Crystal record: Sc2MnFeCoAl (P2/m)

This crystal was modelled from Sc2Mn3Al (R-3m) by replacing 33.3% of the Mn by Co in an ordered pattern, then making a 2 + 2 superlattice of Mn and Fe (100) planes (on the ordered crystal's own axes).

Structure relaxed by PBEsol in the program VASP. Also run on that structure: r2SCAN (VASP). Relaxed separately: the machine-learned potential PET-OMat-S.

Computing times, on virtual CPUs of a shared Intel Xeon server
Method | k-points | One run
PBEsol (VASP) | 7×6×2 | 11 min on 16 CPUs
r2SCAN (VASP) | 7×6×2 | 36 min on 16 CPUs
PET-OMat-S | n/a | under 1 s on 1 CPU
One run is the wall time to compute the 24-atom cell from scratch, at fixed geometry with those k-points, plus any analysis of its bands, orbitals and charges, which differs between methods.

The formation energy's elemental references include antiferromagnetic fcc Mn. The spins were started parallel, and another order may lie lower.

{"space_group": "P2/m (No. 10)", "abc_angstrom": [4.943, 4.82, 14.294], "angles": [90, 90.41, 90], "sites": [["Al", "2m", 0.0032, 0, 0.7485], ["Al", "1h", 0.5, 0.5, 0.5], ["Al", "1e", 0.5, 0.5, 0], ["Sc", "2m", 0.2385, 0, 0.4399], ["Sc", "2m", 0.7606, 0, 0.0608], ["Sc", "2n", 0.2619, 0.5, 0.3117], ["Sc", "2n", 0.7395, 0.5, 0.1907], ["Co", "2m", 0.498, 0, 0.2516], ["Co", "1f", 0, 0.5, 0.5], ["Co", "1b", 0, 0.5, 0], ["Fe", "4o", 0.2507, 0.2493, 0.6238], ["Mn", "4o", 0.2496, 0.2505, 0.1262]]}

Property | Method and value
Formation energy (eV/atom) | PBEsol gives −0.331, PET-OMat-S gives −0.334
Spin moment per atom (μB) | PBEsol gives 0.43, r2SCAN gives 0.71
Volume per atom (Å³) | PBEsol gives 14.19, PET-OMat-S gives 14.91
Bulk modulus (GPa) | PET-OMat-S gives 85

It has no band gap in PBEsol.

At 0 K, PET-OMat-S finds no imaginary vibration at the zone centre.